Relaxed structures: LaVO4

One point defect at a time was put into LaVO4: La vacancy; O interstitial. The perfect cell has 48 atoms. Its lattice was held, and the atoms relaxed.

LaVO4 (I41/a), relaxed in r2SCAN+D3(BJ):
{"group": "I4_1/a", "origin": 2, "cell": {"a": 5.185, "c": 11.908}, "sites": [["La", "4b", 0, 0.25, 0.625], ["O", "16f", 0.1275, 0.4978, 0.2028], ["V", "4a", 0, 0.25, 0.125]]}

A neutral La vacancy in LaVO4 (I41/a), 48-atom cell, spin-polarized, relaxed in r2SCAN:
47
Lattice="-5.1991 5.1991 0 -5.1991 -5.1991 0 0 5.1991 11.9501" pbc="T T T"
V -2.648 -2.526 0.024
La -5.347 0.048 0.005
V -2.538 2.5 0.039
O -3.909 -3.238 0.945
O -3.906 1.909 0.941
O -6.514 3.354 0.886
O -6.506 -1.934 0.984
O -3.876 -0.66 1.991
O -1.305 0.679 1.991
O -6.525 0.722 2.109
O -3.861 4.575 2.083
V -2.592 0.023 2.905
La -5.205 -2.583 2.977
V -7.794 0.035 3.048
La -5.176 2.643 2.971
O -3.248 1.3 3.855
O -7.107 3.955 3.854
O -7.129 -1.255 3.956
O -8.474 1.31 3.975
O -4.54 -1.272 4.975
O -5.895 1.356 5.013
O -5.85 6.527 5.017
O -4.46 3.972 5.054
V -5.287 -0.016 5.901
V -5.12 5.289 5.948
La -2.628 2.467 6.025
La -7.735 2.794 5.967
O -4.058 0.611 6.836
O -6.361 4.637 6.834
O -6.575 -0.682 6.852
O -3.86 6.064 6.942
O -9.274 3.004 7.864
O -6.485 1.998 8.048
O -3.862 3.299 7.983
O -6.57 7.094 8.058
V -5.084 2.488 8.907
La -2.585 5.234 8.957
V -5.322 7.67 8.987
O -4.521 1.201 9.78
O -0.69 3.83 9.871
O -4.591 6.416 9.908
O -5.617 3.667 10.099
O -8.357 3.718 11.037
O -3.416 3.908 10.957
O -1.866 6.389 11.068
O -7.217 6.608 11.104
La -10.195 5.163 11.843

A neutral La vacancy in LaVO4 (I41/a), 48-atom cell, spin-polarized, relaxed in r2SCAN+D3(BJ):
47
Lattice="-5.1847 5.1847 0 -5.1847 -5.1847 0 0 5.1847 11.9079" pbc="T T T"
V -2.641 -2.519 0.019
La -5.337 0.049 0.004
V -2.528 2.493 0.031
O -3.896 -3.232 0.945
O -3.897 1.909 0.929
O -6.494 3.344 0.88
O -6.492 -1.924 0.985
O -3.866 -0.66 1.974
O -1.297 0.677 1.975
O -6.506 0.723 2.104
O -3.85 4.563 2.078
V -2.584 0.024 2.888
La -5.19 -2.577 2.967
V -7.771 0.036 3.044
La -5.162 2.638 2.959
O -3.239 1.3 3.838
O -7.085 3.945 3.84
O -7.107 -1.252 3.952
O -8.452 1.308 3.973
O -4.523 -1.266 4.952
O -5.875 1.357 5.001
O -4.449 3.96 5.04
O -5.838 6.508 4.999
V -5.271 -0.017 5.884
V -5.104 5.278 5.934
La -2.624 2.456 6.003
La -7.711 2.796 5.95
O -6.558 -0.688 6.831
O -4.041 0.599 6.824
O -6.341 4.63 6.829
O -3.849 6.06 6.926
O -9.255 3.009 7.837
O -6.469 1.991 8.014
O -3.856 3.298 7.951
O -6.562 7.064 8.035
V -5.072 2.482 8.874
La -2.573 5.217 8.925
V -5.311 7.645 8.958
O -4.503 1.191 9.737
O -0.693 3.814 9.846
O -4.572 6.395 9.875
O -5.616 3.652 10.067
O -3.415 3.894 10.91
O -8.323 3.709 10.977
O -1.852 6.365 11.025
O -7.201 6.586 11.053
La -10.157 5.144 11.799

A neutral O interstitial in LaVO4 (I41/a), 48-atom cell, relaxed in r2SCAN:
49
Lattice="-5.1991 5.1991 0 -5.1991 -5.1991 0 0 5.1991 11.9501" pbc="T T T"
La -5.235 -5.132 0.007
V -2.669 -2.556 0.004
O -3.964 -3.205 0.933
O -6.582 -1.918 0.904
O -3.961 1.956 0.881
O -6.633 3.303 0.992
O -1.363 0.701 2.033
O -3.943 4.57 2.033
O -3.953 -0.622 2.061
O -6.561 0.672 2.058
La -5.254 -2.566 2.983
V -7.854 0.023 2.972
V -2.645 0.025 2.962
La -5.25 2.619 2.95
O -7.2 -1.271 3.895
O -8.507 1.31 3.901
O -3.302 1.314 3.887
O -7.18 3.946 3.896
O -4.565 -1.277 5.03
O -5.873 1.314 5.011
O -4.608 3.928 5.018
O -5.926 6.516 5.025
V -5.246 0.009 5.938
La -7.792 2.623 5.946
La -2.679 2.613 5.931
V -5.252 5.229 5.941
O -6.569 -0.646 6.802
O -3.953 5.89 6.844
O -3.972 0.643 6.91
O -6.525 4.592 6.902
O -6.457 1.909 8.016
O -9.004 3.16 8.027
O -3.935 3.307 7.984
O -6.475 7.216 8.021
V -5.226 2.67 8.94
La -2.674 5.232 8.894
V -5.163 7.776 8.919
La -7.896 5.23 8.975
O -5.557 -0.739 9.419
O -5.94 3.957 9.826
O -4.578 6.44 9.806
O -4.497 1.524 9.962
O -5.978 8.621 10.368
O -8.52 3.892 10.984
O -3.327 3.945 11.032
O -1.984 6.535 10.994
O -7.211 6.493 11.092
La -5.262 5.199 11.934
V -2.658 7.811 11.921

A neutral O interstitial in LaVO4 (I41/a), 48-atom cell, relaxed in PBEsol:
49
Lattice="-5.1666 5.1666 0 -5.1666 -5.1666 0 0 5.1666 11.8534" pbc="T T T"
La -5.199 -5.103 0.003
V -2.65 -2.539 0
O -3.947 -3.191 0.927
O -6.534 -1.896 0.907
O -3.943 1.935 0.881
O -6.59 3.294 0.996
O -3.935 -0.628 2.037
O -6.512 0.679 2.034
O -1.348 0.708 2.006
O -3.922 4.534 2.008
V -7.804 0.024 2.948
V -2.627 0.025 2.935
La -5.216 2.603 2.926
La -5.22 -2.551 2.957
O -7.144 -1.268 3.872
O -8.463 1.309 3.877
O -3.29 1.312 3.861
O -7.123 3.918 3.872
O -4.527 -1.275 4.983
O -5.847 1.312 4.962
O -4.567 3.898 4.969
O -5.898 6.481 4.975
V -5.213 0.01 5.89
La -7.744 2.61 5.897
La -2.66 2.596 5.883
V -5.219 5.196 5.891
O -6.532 -0.651 6.758
O -3.923 5.868 6.794
O -3.94 0.651 6.859
O -6.489 4.557 6.853
O -6.428 1.889 7.941
O -3.909 3.297 7.906
O -8.943 3.158 7.957
O -6.446 7.161 7.951
La -2.663 5.202 8.818
V -5.131 7.726 8.847
V -5.195 2.651 8.864
La -7.845 5.199 8.903
O -0.37 4.433 9.365
O -4.544 6.388 9.732
O -5.91 3.934 9.755
O -4.46 1.504 9.883
O -5.94 8.55 10.306
O -8.472 3.873 10.888
O -3.312 3.927 10.929
O -1.963 6.487 10.898
O -7.157 6.441 10.999
La -5.227 5.164 11.838
V -2.64 7.761 11.826

A neutral O interstitial in LaVO4 (I41/a), 48-atom cell, relaxed in r2SCAN+D3(BJ):
49
Lattice="-5.1847 5.1847 0 -5.1847 -5.1847 0 0 5.1847 11.9079" pbc="T T T"
La -5.22 -5.121 0.006
V -2.667 -2.547 0.007
O -3.951 -3.206 0.94
O -6.564 -1.911 0.903
O -3.949 1.947 0.882
O -6.613 3.299 0.987
O -6.545 0.675 2.047
O -1.36 0.701 2.022
O -3.933 4.552 2.024
O -3.945 -0.625 2.05
V -2.639 0.022 2.95
La -5.235 2.611 2.941
La -5.24 -2.562 2.974
V -7.833 0.022 2.962
O -7.177 -1.269 3.884
O -8.489 1.302 3.894
O -3.296 1.308 3.876
O -7.157 3.932 3.883
O -4.548 -1.278 5.011
O -5.858 1.307 4.987
O -4.593 3.914 5.001
O -5.911 6.495 5.007
V -5.231 0.005 5.916
La -7.767 2.61 5.927
La -2.671 2.603 5.911
V -5.237 5.212 5.925
O -6.553 -0.648 6.778
O -3.94 5.871 6.829
O -3.961 0.643 6.888
O -6.507 4.573 6.884
O -6.437 1.896 7.989
O -8.97 3.153 7.99
O -3.921 3.296 7.957
O -6.45 7.19 7.982
V -5.214 2.665 8.914
La -7.877 5.22 8.942
La -2.659 5.207 8.871
V -5.144 7.759 8.882
O -5.519 -0.72 9.368
O -5.929 3.954 9.794
O -4.559 6.434 9.779
O -4.482 1.53 9.943
O -5.988 8.621 10.305
O -8.503 3.879 10.943
O -3.331 3.938 11
O -7.189 6.485 11.045
O -1.974 6.513 10.951
La -5.254 5.19 11.892
V -2.651 7.788 11.878
